Relaxed structures from a DFT study of B on Si's site in Si3N4 (P31c)

They can include metastable forms and reference structures, such as a clean host or a free molecule. Learned potentials proposed many of the starting structures, and made any amorphous part.

A periodic cell (BN48Si35, charge -1), relaxed in r2SCAN:
84
Lattice="3.8763 -6.7139 5.6197 -7.7525 0 5.6197 -3.8763 -6.7139 -5.6197" pbc="T T T"
N -3.886 -6.691 -3.978
N -2.674 -8.828 -2.598
N -6.332 -6.705 -2.595
N -2.651 -4.603 -2.602
N -5.024 -9.336 -1.262
N -8.776 -6.417 -1.283
N -1.027 -6.414 -1.278
N -5.548 -4.405 -1.312
N -1.163 -2.623 -1.28
N -1.675 -11.018 -1.17
N -3.869 -6.735 -1.154
Si -5.496 -6.143 -1.18
Si -2.563 -5.602 -1.182
Si -3.514 -8.444 -1.132
B -1.358 -9.944 0.026
Si -6.179 -9.61 0.001
Si -7.972 -7.267 -0.002
Si -0.258 -7.34 -0.001
Si -5.229 -3.283 -0.018
Si -2.303 -2.892 0
N -2.538 -8.873 0.209
N -6.325 -6.736 0.21
N -2.668 -4.582 0.208
N -1.167 -10.735 1.442
N -5.57 -9.033 1.534
N -8.776 -7.022 1.53
N -1.017 -7.014 1.547
N -5.037 -4.102 1.53
N -1.688 -2.316 1.534
Si 0.273 -11.68 1.605
Si -2.532 -7.871 1.62
Si -10.323 -7.819 1.643
Si -5.497 -7.297 1.635
N -3.861 -6.732 1.634
Si -3.555 -5.026 1.634
Si -1.628 -0.577 1.638
N -3.875 -11.192 2.498
N -7.76 -4.477 2.503
N 0.023 -4.457 2.526
Si -2.283 -10.529 2.745
Si -4.096 -12.878 2.806
Si -5.224 -10.156 2.816
Si -7.977 -6.167 2.812
Si -0.208 -6.144 2.812
Si -6.186 -3.828 2.816
Si -9.122 -3.446 2.804
Si -1.335 -3.434 2.82
Si 1.607 -3.798 2.892
N -6.495 -11.326 3.021
N -2.681 -8.854 3.025
N -6.326 -6.686 3.014
N 1.449 -6.634 3.042
N -2.624 -4.6 3.021
N -6.548 -2.135 3.025
N -5.067 -9.325 4.346
N -1.025 -6.405 4.344
Si -3.58 -8.426 4.445
Si -2.562 -5.597 4.447
N -5.579 -4.405 4.36
Si -7.451 -1.686 4.448
Si -6.429 -12.301 4.459
N -3.883 -6.717 4.452
Si -5.521 -6.148 4.458
Si 2.254 -6.036 4.493
N -7.847 -9.029 5.348
N -0.001 -8.953 5.31
N -3.879 -2.245 5.312
Si -6.248 -9.606 5.62
Si -0.215 -7.261 5.616
Si -5.239 -3.272 5.642
N -6.494 -11.308 5.847
N -2.637 -8.84 5.829
N -6.349 -6.786 5.823
N 1.422 -6.733 5.84
N -2.678 -4.584 5.834
N -6.513 -2.1 5.833
N -1.03 -7.026 7.148
N -5.591 -9.026 7.161
N -5.031 -4.082 7.181
Si -2.565 -7.842 7.253
Si -5.52 -7.293 7.272
N -3.882 -6.719 7.256
Si -3.567 -5.015 7.266
N -3.88 -6.696 10.079

A periodic cell (BN48Si35, charge +1), relaxed in r2SCAN:
84
Lattice="3.8763 -6.7139 5.6197 -7.7525 0 5.6197 -3.8763 -6.7139 -5.6197" pbc="T T T"
N -3.872 -6.69 -3.988
N -2.653 -8.829 -2.617
N -6.326 -6.705 -2.594
N -2.671 -4.569 -2.606
N -8.774 -6.399 -1.28
N -1.028 -6.315 -1.285
N -5.548 -4.403 -1.313
N -1.707 -11.101 -1.174
N -4.982 -9.336 -1.24
Si -3.517 -8.398 -1.212
N -3.868 -6.714 -1.164
Si -5.505 -6.139 -1.179
Si -2.583 -5.559 -1.179
N -1.155 -2.624 -1.241
N -0.905 -8.847 -0.287
B -1.44 -10.199 0.025
Si -6.17 -9.605 0
Si -7.97 -7.271 -0.005
Si -0.335 -7.231 0.01
Si -5.217 -3.294 -0.008
Si -2.308 -2.883 0.032
N -2.392 -8.784 0.149
N -6.324 -6.74 0.208
N -2.685 -4.569 0.219
N -1.198 -10.813 1.422
N -5.524 -9.03 1.524
N -8.782 -7 1.518
N -5.043 -4.109 1.537
Si 0.271 -11.691 1.619
Si -10.309 -7.819 1.625
Si -5.496 -7.293 1.627
N -1.04 -6.924 1.562
N -3.859 -6.728 1.638
Si -3.555 -5.011 1.648
N -1.679 -2.313 1.555
Si -1.622 -0.58 1.642
Si -2.508 -7.804 1.675
N -3.862 -11.204 2.474
N -7.76 -4.469 2.477
N 0.032 -4.452 2.542
Si -4.089 -12.891 2.801
Si -2.279 -10.553 2.751
Si -5.212 -10.187 2.764
Si -7.977 -6.159 2.796
Si -0.211 -6.123 2.842
Si -6.18 -3.831 2.821
Si -1.326 -3.433 2.829
Si 1.61 -3.804 2.881
Si -9.101 -3.463 2.888
N -6.503 -11.316 3.01
N -2.639 -8.86 3.001
N -6.339 -6.709 3.007
N 1.43 -6.681 3.024
N -2.622 -4.587 3.035
N -6.552 -2.141 3.027
N -4.973 -9.359 4.319
Si -6.44 -12.323 4.411
Si -3.495 -8.388 4.423
N -3.884 -6.714 4.444
N -1.033 -6.41 4.356
Si -5.535 -6.175 4.442
N -5.6 -4.431 4.372
Si 2.24 -6.116 4.477
Si -2.561 -5.583 4.454
Si -7.435 -1.7 4.457
N -0.003 -8.955 5.319
N -3.872 -2.249 5.316
Si -0.223 -7.27 5.627
Si -5.234 -3.284 5.64
Si -5.706 -9.828 5.733
N -6.518 -11.274 5.811
N -2.636 -8.848 5.831
N -6.384 -6.918 5.777
N 1.422 -6.762 5.84
N -2.671 -4.578 5.839
N -6.497 -2.104 5.831
N -5.528 -9.051 7.198
N -1.037 -7.027 7.155
N -3.894 -6.726 7.241
N -5.038 -4.104 7.179
Si -2.563 -7.845 7.259
Si -5.526 -7.294 7.258
Si -3.57 -5.021 7.252
N -3.879 -6.71 10.07

A periodic cell (BN48Si35, atomic moments summing to 0.7 μB), relaxed in r2SCAN:
84
Lattice="3.8763 -6.7139 5.6197 -7.7525 0 5.6197 -3.8763 -6.7139 -5.6197" pbc="T T T"
N -3.888 -6.697 -3.975
N -2.671 -8.832 -2.595
N -6.33 -6.699 -2.599
N -2.65 -4.606 -2.603
N -5.027 -9.342 -1.264
N -8.773 -6.42 -1.285
N -1.026 -6.424 -1.283
N -5.547 -4.405 -1.316
N -1.164 -2.625 -1.28
N -1.673 -11.018 -1.171
N -3.868 -6.738 -1.156
Si -5.504 -6.139 -1.181
Si -2.558 -5.6 -1.181
Si -3.523 -8.456 -1.136
B -1.373 -9.962 0.022
Si -6.183 -9.613 -0.001
Si -7.97 -7.273 -0.005
Si -0.254 -7.323 0
Si -5.229 -3.285 -0.018
Si -2.307 -2.896 -0.004
N -2.542 -8.878 0.207
N -6.324 -6.74 0.208
N -2.669 -4.587 0.207
N -1.165 -10.731 1.433
N -5.571 -9.035 1.532
N -8.776 -7.026 1.527
N -1.014 -7.023 1.546
N -5.038 -4.105 1.528
N -1.691 -2.32 1.531
Si 0.28 -11.681 1.607
Si -2.531 -7.875 1.622
Si -10.314 -7.827 1.643
Si -5.503 -7.303 1.632
N -3.862 -6.735 1.626
Si -3.558 -5.021 1.634
Si -1.639 -0.588 1.637
N -3.874 -11.195 2.491
N -7.76 -4.478 2.502
N 0.021 -4.459 2.525
Si -2.288 -10.532 2.748
Si -4.098 -12.881 2.801
Si -5.227 -10.161 2.807
Si -7.973 -6.168 2.803
Si -0.207 -6.145 2.815
Si -6.185 -3.83 2.814
Si -9.119 -3.448 2.807
Si -1.338 -3.438 2.817
Si 1.604 -3.804 2.882
N -6.498 -11.329 3.023
N -2.683 -8.857 3.023
N -6.325 -6.691 3.014
N 1.451 -6.635 3.042
N -2.621 -4.61 3.019
N -6.549 -2.137 3.026
N -5.071 -9.329 4.34
N -1.027 -6.409 4.341
Si -3.58 -8.432 4.447
Si -2.559 -5.6 4.448
N -5.582 -4.408 4.358
Si -7.45 -1.7 4.449
Si -6.418 -12.305 4.457
N -3.884 -6.721 4.45
Si -5.523 -6.146 4.455
Si 2.248 -6.041 4.494
N -0.002 -8.956 5.306
N -3.881 -2.249 5.309
N -7.849 -9.035 5.365
Si -6.228 -9.619 5.623
Si -0.218 -7.267 5.613
Si -5.238 -3.278 5.639
N -6.496 -11.314 5.847
N -2.64 -8.843 5.829
N -6.346 -6.794 5.821
N 1.421 -6.737 5.839
N -2.678 -4.588 5.833
N -6.513 -2.104 5.836
N -1.029 -7.029 7.146
N -5.599 -9.03 7.163
N -5.031 -4.087 7.181
Si -2.558 -7.849 7.254
Si -5.522 -7.297 7.275
N -3.881 -6.724 7.263
Si -3.566 -5.015 7.264
N -3.88 -6.698 10.089

A periodic cell (BN48Si35, charge -1), relaxed in r2SCAN:
84
Lattice="3.8763 -6.7139 5.6197 -7.7525 0 5.6197 -3.8763 -6.7139 -5.6197" pbc="T T T"
N -3.873 -6.709 -3.981
N -2.686 -8.849 -2.574
N -6.333 -6.699 -2.593
N -2.627 -4.6 -2.597
N -1.717 -11.098 -1.253
N -5.026 -9.34 -1.261
N -8.77 -6.401 -1.27
N -1.023 -6.413 -1.281
N -5.579 -4.374 -1.299
N -1.154 -2.625 -1.278
N -3.882 -6.697 -1.18
Si -5.507 -6.114 -1.18
Si -2.552 -5.597 -1.172
Si -3.55 -8.4 -1.106
Si -1.383 -9.94 0.03
Si -6.183 -9.607 0.004
Si -7.954 -7.262 0.007
Si -0.286 -7.282 0.045
Si -5.222 -3.281 -0.001
Si -2.297 -2.899 0.008
N -6.306 -6.736 0.217
N -2.649 -4.585 0.213
N -2.618 -8.747 0.289
N -1.154 -10.804 1.53
N -5.585 -9.037 1.532
N -8.771 -7.033 1.539
N -5.02 -4.132 1.525
N -1.679 -2.314 1.537
Si 0.313 -11.718 1.636
B -2.559 -7.833 1.632
Si -5.431 -7.305 1.635
N -1.127 -7.07 1.553
N -3.785 -6.793 1.635
Si -3.528 -5.088 1.632
Si -1.627 -0.579 1.645
Si -10.312 -7.838 1.656
N -3.868 -11.183 2.491
N -7.746 -4.486 2.496
N -0.013 -4.496 2.499
Si -4.092 -12.867 2.809
Si -2.307 -10.461 2.777
Si -5.218 -10.149 2.802
Si -7.954 -6.18 2.813
Si -0.277 -6.204 2.79
Si -6.168 -3.839 2.804
Si 1.55 -3.827 2.826
Si -9.097 -3.447 2.805
Si -1.348 -3.443 2.821
N -2.68 -8.776 2.918
N -6.5 -11.319 3.024
N -6.302 -6.692 3.012
N 1.402 -6.695 3.028
N -2.634 -4.598 3.03
N -6.543 -2.142 3.011
N -5.023 -9.328 4.332
Si -3.534 -8.394 4.375
N -1.036 -6.406 4.359
Si -2.569 -5.593 4.449
N -5.578 -4.401 4.354
Si -7.437 -1.7 4.443
Si -6.433 -12.304 4.452
N -3.89 -6.703 4.468
Si -5.524 -6.144 4.464
Si 2.229 -6.124 4.451
N -7.753 -8.956 5.307
N 0.009 -8.955 5.323
N -3.879 -2.238 5.305
Si -6.177 -9.598 5.608
Si -0.224 -7.265 5.624
Si -5.232 -3.271 5.627
N -6.531 -11.292 5.835
N -2.621 -8.819 5.803
N -6.367 -6.737 5.848
N 1.422 -6.739 5.841
N -2.684 -4.579 5.837
N -6.51 -2.108 5.838
N -5.561 -9.031 7.15
Si -2.569 -7.837 7.24
N -1.033 -7.017 7.156
N -5.042 -4.084 7.167
Si -5.526 -7.294 7.262
N -3.89 -6.714 7.266
Si -3.57 -5.011 7.265
N -3.883 -6.709 10.067

A periodic cell (BN48Si35, charge +1, atomic moments summing to 1.4 μB), relaxed in r2SCAN:
84
Lattice="3.8763 -6.7139 5.6197 -7.7525 0 5.6197 -3.8763 -6.7139 -5.6197" pbc="T T T"
N -3.872 -6.71 -3.942
N -2.685 -8.851 -2.565
N -6.33 -6.692 -2.588
N -2.628 -4.597 -2.59
N -1.721 -11.1 -1.259
N -5.027 -9.347 -1.259
N -8.768 -6.398 -1.271
N -1.022 -6.418 -1.281
N -5.579 -4.368 -1.302
N -1.153 -2.623 -1.278
Si -5.529 -6.102 -1.17
Si -2.538 -5.584 -1.168
Si -3.559 -8.421 -1.106
N -3.883 -6.697 -1.113
Si -1.384 -9.964 0.027
Si -6.194 -9.61 -0.002
Si -7.967 -7.265 0.005
Si -0.265 -7.274 0.021
Si -5.221 -3.274 -0.007
Si -2.291 -2.888 0.005
N -6.313 -6.735 0.221
N -2.643 -4.582 0.218
N -2.614 -8.75 0.293
N -1.15 -10.809 1.527
N -5.583 -9.044 1.528
N -8.773 -7.034 1.542
N -5.029 -4.127 1.519
N -1.681 -2.314 1.54
Si 0.323 -11.716 1.641
B -2.543 -7.848 1.612
Si -5.481 -7.324 1.635
N -1.125 -7.074 1.551
N -3.783 -6.794 1.62
Si -3.534 -5.032 1.633
Si -10.305 -7.843 1.659
Si -1.633 -0.581 1.651
N -3.87 -11.177 2.485
N -7.747 -4.484 2.495
N -0.016 -4.498 2.495
Si -4.095 -12.871 2.812
Si -2.301 -10.488 2.769
Si -5.235 -10.161 2.796
Si -7.958 -6.172 2.804
Si -0.262 -6.195 2.814
Si -6.173 -3.831 2.803
Si 1.556 -3.827 2.817
Si -9.094 -3.444 2.81
Si -1.35 -3.437 2.818
N -2.669 -8.775 2.9
N -6.509 -11.322 3.026
N -6.305 -6.692 3.014
N 1.402 -6.701 3.027
N -2.628 -4.606 3.027
N -6.546 -2.137 3.011
N -5.025 -9.329 4.32
N -5.578 -4.396 4.349
Si -3.54 -8.405 4.384
N -3.89 -6.702 4.407
N -1.035 -6.411 4.361
Si -7.437 -1.704 4.447
Si -6.427 -12.306 4.454
Si -5.536 -6.126 4.46
Si 2.229 -6.129 4.456
Si -2.555 -5.585 4.454
N -7.751 -8.96 5.335
N 0.01 -8.953 5.321
N -3.881 -2.236 5.301
Si -6.157 -9.611 5.618
Si -0.219 -7.265 5.629
Si -5.233 -3.268 5.623
N -6.528 -11.296 5.838
N -2.618 -8.809 5.795
N -6.36 -6.736 5.847
N 1.425 -6.736 5.845
N -2.687 -4.582 5.836
N -6.512 -2.108 5.844
N -5.557 -9.032 7.15
Si -2.561 -7.836 7.244
N -1.031 -7.012 7.155
N -3.889 -6.713 7.242
N -5.045 -4.084 7.163
Si -5.523 -7.299 7.261
Si -3.574 -5.005 7.264
N -3.882 -6.709 10.073

A periodic cell (BN48Si35, atomic moments summing to 0.7 μB), relaxed in r2SCAN:
84
Lattice="3.8763 -6.7139 5.6197 -7.7525 0 5.6197 -3.8763 -6.7139 -5.6197" pbc="T T T"
N -3.874 -6.712 -3.939
N -2.688 -8.851 -2.56
N -6.332 -6.699 -2.582
N -2.628 -4.603 -2.585
N -5.028 -9.346 -1.254
N -8.771 -6.403 -1.266
N -1.02 -6.418 -1.277
N -5.582 -4.371 -1.297
N -1.154 -2.628 -1.274
N -1.72 -11.103 -1.248
Si -5.526 -6.104 -1.168
Si -2.535 -5.59 -1.161
Si -3.553 -8.423 -1.095
N -3.883 -6.698 -1.104
Si -1.374 -9.954 0.032
Si -6.194 -9.615 0.002
Si -7.966 -7.268 0.009
Si -0.279 -7.29 0.042
Si -5.222 -3.274 -0.005
Si -2.294 -2.89 0.01
N -6.312 -6.739 0.224
N -2.648 -4.582 0.221
N -2.613 -8.751 0.301
N -1.152 -10.809 1.534
N -5.588 -9.05 1.533
N -8.774 -7.038 1.543
N -5.028 -4.129 1.525
N -1.681 -2.315 1.544
Si 0.315 -11.717 1.646
B -2.519 -7.852 1.631
Si -5.477 -7.33 1.639
N -1.122 -7.073 1.553
N -3.783 -6.8 1.633
Si -3.529 -5.039 1.638
Si -10.311 -7.844 1.666
Si -1.632 -0.582 1.654
N -3.87 -11.188 2.488
N -7.75 -4.488 2.496
N -0.012 -4.499 2.498
Si -4.096 -12.872 2.813
Si -2.311 -10.475 2.773
Si -5.224 -10.164 2.805
Si -7.961 -6.178 2.811
Si -0.269 -6.204 2.793
Si -6.177 -3.834 2.806
Si 1.551 -3.831 2.831
Si -9.098 -3.446 2.809
Si -1.34 -3.443 2.82
N -2.679 -8.778 2.913
N -6.506 -11.326 3.027
N -6.304 -6.691 3.015
N 1.405 -6.697 3.031
N -2.632 -4.6 3.034
N -6.548 -2.139 3.014
N -5.025 -9.334 4.33
Si -3.54 -8.412 4.376
N -3.89 -6.704 4.408
N -1.032 -6.41 4.359
N -5.582 -4.399 4.353
Si -6.432 -12.306 4.458
Si -5.537 -6.134 4.466
Si 2.227 -6.127 4.457
Si -2.553 -5.591 4.452
Si -7.44 -1.703 4.45
N -7.752 -8.961 5.306
N 0.01 -8.955 5.322
N -3.884 -2.241 5.304
Si -6.176 -9.604 5.612
Si -0.222 -7.267 5.628
Si -5.237 -3.272 5.632
N -6.532 -11.297 5.843
N -2.623 -8.813 5.8
N -6.363 -6.741 5.849
N 1.424 -6.741 5.848
N -2.69 -4.587 5.837
N -6.514 -2.108 5.846
N -5.564 -9.035 7.152
Si -2.564 -7.839 7.243
N -1.031 -7.02 7.159
N -3.89 -6.717 7.241
N -5.044 -4.084 7.171
Si -5.528 -7.301 7.265
Si -3.576 -5.01 7.268
N -3.884 -6.711 10.075

A periodic cell (BN96Si71, charge -1), relaxed in r2SCAN:
168
Lattice="0 13.4278 0 11.6288 6.7139 0 -3.8763 6.7139 -11.2395" pbc="T T T"
Si 6.366 16.915 -11.207
Si 1.569 17.248 -11.237
Si -0.205 19.588 -11.236
Si 7.464 19.578 -11.194
Si 2.534 23.565 -11.232
Si 5.449 23.959 -11.234
N -2.661 8.849 -11.023
N 1.251 11.307 -11.026
N -2.491 13.401 -11.013
N 5.297 13.405 -11.023
N 1.196 15.559 -11.026
N -2.633 18.03 -11.025
N 1.442 20.107 -11.022
N 5.096 22.274 -11.026
N 5.129 18.099 -10.946
N -1.689 11.11 -9.71
N 2.843 13.126 -9.709
N -1.167 16.045 -9.707
N 6.594 16.049 -9.71
N 2.167 17.818 -9.708
N -1.021 19.826 -9.707
N 6.625 19.789 -9.69
N 2.735 22.72 -9.712
N 6.067 24.541 -9.706
Si 1.311 12.306 -9.604
Si -1.652 12.846 -9.598
Si 6.123 12.848 -9.599
N -0.014 13.424 -9.596
N 7.755 13.429 -9.597
Si 0.308 15.127 -9.598
Si 8.06 15.135 -9.604
Si -2.559 19.017 -9.597
B 5.19 19.021 -9.608
Si 2.319 19.548 -9.605
N 3.962 20.061 -9.606
Si 4.221 21.763 -9.607
N 3.883 15.673 -8.751
N 0.008 8.947 -8.747
N 7.739 22.357 -8.745
Si 5.442 16.394 -8.463
Si 7.474 20.649 -8.455
Si -0.199 7.255 -8.44
Si 1.588 9.592 -8.44
Si -1.345 9.981 -8.438
Si 3.659 13.989 -8.437
Si -2.323 16.303 -8.432
Si 2.534 16.705 -8.44
Si 6.398 23.405 -8.432
N 5.075 18.077 -8.319
N -2.628 8.826 -8.219
N 1.214 11.285 -8.222
N -2.48 13.441 -8.215
N 5.297 13.447 -8.215
N 1.249 15.539 -8.218
N -2.679 17.997 -8.215
N 1.449 20.165 -8.229
N 5.119 22.254 -8.215
N -1.02 7.017 -6.906
N 2.185 9.031 -6.895
N -1.155 10.805 -6.903
N 6.593 10.806 -6.898
N 2.848 13.739 -6.902
N -1.697 15.739 -6.896
N 6.053 15.768 -6.922
N 2.729 17.531 -6.911
Si 4.219 18.466 -6.87
N 6.719 20.451 -6.885
Si 2.249 7.294 -6.793
Si 0.316 11.726 -6.798
Si 8.062 11.73 -6.787
N -0.007 13.427 -6.792
N 7.749 13.436 -6.79
Si -1.645 14.002 -6.798
Si 6.118 14.031 -6.802
Si 9.075 14.55 -6.796
Si 1.312 14.551 -6.794
N 3.874 20.157 -6.782
Si 5.191 21.267 -6.792
N 3.878 11.196 -5.929
N 0.001 17.902 -5.935
N 7.758 17.907 -5.935
Si -0.223 6.161 -5.622
Si 2.526 10.157 -5.621
Si 5.449 10.538 -5.619
Si 3.658 12.885 -5.626
Si -1.354 16.869 -5.62
Si 6.396 16.881 -5.638
Si 1.584 17.258 -5.635
Si 9.327 17.253 -5.625
Si 7.528 19.594 -5.621
N 1.42 6.692 -5.407
N 5.081 8.854 -5.402
N 1.247 11.319 -5.408
N 8.996 11.318 -5.399
N 5.302 13.418 -5.41
N 1.205 15.568 -5.408
N 8.965 15.564 -5.409
N 5.124 18.049 -5.441
N 9.174 20.12 -5.402
N -1.163 2.629 -4.079
N -1.028 6.406 -4.086
N 2.715 9.338 -4.085
N 6.063 11.12 -4.086
N 2.848 13.125 -4.092
N 6.589 16.055 -4.101
N 2.19 17.828 -4.094
N 9.941 17.832 -4.09
N 6.724 19.838 -4.086
Si 2.246 6.136 -3.983
N 3.874 6.719 -3.976
Si 4.19 8.42 -3.977
Si 1.315 12.309 -3.982
Si 9.066 12.305 -3.965
Si 6.123 12.856 -3.982
N 0 13.434 -3.978
N 7.752 13.434 -3.979
Si 0.312 15.137 -3.98
Si 8.065 15.136 -3.984
Si 5.188 19.021 -4.001
Si 9.998 19.568 -3.977
N -0.004 8.949 -3.12
N 7.751 8.96 -3.118
N 3.876 15.666 -3.127
Si -0.225 7.258 -2.802
Si 7.529 7.271 -2.81
Si 1.567 9.602 -2.808
Si 9.321 9.619 -2.793
Si 6.406 10.001 -2.798
Si 3.655 13.979 -2.811
Si 5.449 16.322 -2.818
Si 2.527 16.704 -2.813
Si 10.275 16.703 -2.811
N 1.419 6.732 -2.596
N 5.123 8.833 -2.59
N 1.203 11.294 -2.596
N 8.953 11.304 -2.569
N 5.298 13.454 -2.598
N 1.249 15.543 -2.595
N 8.995 15.546 -2.597
N 5.077 18.009 -2.608
N 9.176 20.176 -2.592
N 2.713 4.095 -1.28
N 6.719 7.018 -1.278
N 2.177 9.022 -1.274
N 9.921 9.049 -1.255
N 6.601 10.81 -1.262
N 2.855 13.733 -1.275
N 10.594 13.728 -1.278
N 6.062 15.744 -1.285
N 10.465 17.525 -1.279
Si 4.19 5.009 -1.173
N 3.862 6.709 -1.161
Si 2.222 7.282 -1.156
Si 9.995 7.314 -1.161
Si 5.182 7.832 -1.169
Si 0.308 11.731 -1.17
N -0.003 13.436 -1.166
N 7.749 13.438 -1.177
Si 6.125 14.007 -1.17
Si 9.069 14.547 -1.169
Si 1.321 14.552 -1.167
Si 8.082 11.739 -1.103
N -0.009 4.476 -0.31
N 3.872 11.186 -0.319
N 7.753 17.9 -0.303
Si 1.559 3.828 -0.004
Si 7.529 6.162 0
Si 2.521 10.153 -0.001

A periodic cell (BN96Si71, charge +1, atomic moments summing to 1.5 μB), relaxed in r2SCAN:
168
Lattice="0 13.4278 0 11.6288 6.7139 0 -3.8763 6.7139 -11.2395" pbc="T T T"
Si 6.372 16.909 -11.209
Si 7.466 19.58 -11.199
Si 5.448 23.971 -11.238
N -2.664 8.851 -11.025
N 1.246 11.309 -11.022
N -2.492 13.403 -11.006
N 5.294 13.402 -11.024
N 1.192 15.556 -11.022
N -2.633 18.032 -11.028
N 1.433 20.108 -11.018
N 5.094 22.282 -11.022
N 5.13 18.095 -10.935
N -1.694 11.11 -9.71
N 2.843 13.125 -9.708
N 6.594 16.044 -9.714
N -1.168 16.051 -9.704
N 2.159 17.812 -9.712
N -1.023 19.827 -9.709
N 6.626 19.789 -9.694
N 2.725 22.723 -9.717
N 6.066 24.541 -9.707
Si 1.321 12.3 -9.597
Si -1.664 12.841 -9.591
Si 6.113 12.843 -9.598
N -0.015 13.424 -9.572
N 7.753 13.427 -9.615
Si 0.303 15.139 -9.592
Si 8.06 15.142 -9.605
Si -2.552 19.012 -9.597
B 5.229 18.996 -9.616
Si 2.264 19.526 -9.603
N 3.966 20.055 -9.614
Si 4.22 21.822 -9.603
N 0.005 8.948 -8.754
N 3.879 15.673 -8.759
N 7.738 22.355 -8.753
Si 5.439 16.383 -8.472
Si 7.472 20.651 -8.456
Si -0.213 7.262 -8.439
Si 1.58 9.592 -8.44
Si -1.348 9.98 -8.44
Si 3.657 13.991 -8.439
Si -2.328 16.304 -8.434
Si 2.531 16.7 -8.441
Si 6.409 23.41 -8.433
N 5.074 18.076 -8.33
N -2.63 8.824 -8.221
N 1.21 11.285 -8.215
N -2.483 13.44 -8.209
N 5.296 13.448 -8.216
N 1.247 15.538 -8.213
N -2.683 17.999 -8.215
N 1.442 20.168 -8.23
N 5.12 22.259 -8.214
N -1.021 7.019 -6.904
N 2.178 9.033 -6.897
N -1.158 10.799 -6.902
N 6.591 10.804 -6.896
N 2.85 13.741 -6.901
N -1.703 15.743 -6.896
N 6.045 15.771 -6.927
N 2.728 17.53 -6.917
Si 4.215 18.452 -6.875
N 3.87 20.16 -6.859
N 6.717 20.454 -6.887
Si 2.233 7.302 -6.793
Si 0.312 11.708 -6.791
Si 8.058 11.725 -6.785
N -0.01 13.427 -6.778
N 7.746 13.436 -6.796
Si -1.663 14.013 -6.793
Si 6.111 14.037 -6.801
Si 1.325 14.558 -6.788
Si 9.077 14.551 -6.794
Si 5.201 21.275 -6.792
N 3.875 11.195 -5.932
N -0.002 17.903 -5.94
N 7.755 17.907 -5.941
Si -0.226 6.161 -5.621
Si 2.528 10.156 -5.621
Si 5.446 10.541 -5.621
Si 3.661 12.883 -5.626
Si -1.358 16.875 -5.619
Si 6.393 16.882 -5.644
Si 9.319 17.249 -5.626
Si 1.581 17.265 -5.637
Si 7.521 19.591 -5.624
N 5.124 18.058 -5.45
N 1.422 6.687 -5.409
N 5.071 8.854 -5.405
N 1.246 11.319 -5.404
N 8.991 11.322 -5.394
N 5.303 13.42 -5.408
N 1.202 15.572 -5.407
N 8.959 15.56 -5.406
N 9.17 20.119 -5.399
N -1.165 2.635 -4.078
N -1.03 6.403 -4.085
N 2.712 9.341 -4.085
N 6.057 11.119 -4.086
N 2.85 13.122 -4.091
N 6.585 16.06 -4.104
N 2.187 17.828 -4.096
N 9.935 17.829 -4.091
N 6.723 19.837 -4.088
Si 2.239 6.133 -3.981
N 3.871 6.72 -3.991
Si 4.185 8.425 -3.976
Si 1.329 12.301 -3.978
Si 9.067 12.306 -3.958
Si 6.117 12.851 -3.979
N -0.003 13.435 -3.979
Si 8.057 15.143 -3.98
Si 0.308 15.157 -3.978
Si 5.189 19.022 -4.003
Si 9.979 19.558 -3.974
N 7.748 13.436 -3.949
N -0.008 8.949 -3.12
N 7.748 8.962 -3.12
N 3.874 15.666 -3.129
Si -0.225 7.258 -2.807
Si 7.521 7.275 -2.813
Si 1.564 9.596 -2.808
Si 9.315 9.622 -2.793
Si 6.401 9.998 -2.802
Si 3.656 13.981 -2.814
Si 5.443 16.326 -2.824
Si 2.529 16.707 -2.817
Si 10.272 16.699 -2.813
N 1.421 6.734 -2.593
N 5.118 8.831 -2.589
N 1.2 11.291 -2.595
N 8.949 11.308 -2.559
N 5.299 13.453 -2.591
N 1.248 15.543 -2.596
N 8.987 15.546 -2.59
N 5.069 18.013 -2.61
N 9.172 20.18 -2.592
N 2.71 4.094 -1.281
N 6.717 7.02 -1.278
N 2.173 9.023 -1.272
N 9.914 9.05 -1.256
N 6.597 10.81 -1.263
N 2.853 13.735 -1.279
N 10.593 13.728 -1.28
N 6.058 15.749 -1.288
N 10.463 17.526 -1.283
Si 4.184 5.003 -1.171
Si 2.214 7.287 -1.151
Si 9.978 7.322 -1.16
Si 5.186 7.835 -1.167
Si 0.306 11.718 -1.17
N -0.006 13.438 -1.179
Si 6.106 14.02 -1.163
Si 1.332 14.56 -1.168
Si 9.084 14.558 -1.162
N 3.859 6.709 -1.144
Si 8.078 11.721 -1.092
N 7.746 13.441 -1.09
N -0.012 4.477 -0.31
N 3.869 11.186 -0.324
N 7.751 17.901 -0.308
Si 1.558 3.832 -0.007
Si 7.523 6.161 -0.002
Si 2.52 10.152 -0.002
Si 5.438 10.529 -0.005
Si 3.659 12.871 -0.003
Si 6.405 16.86 -0.002
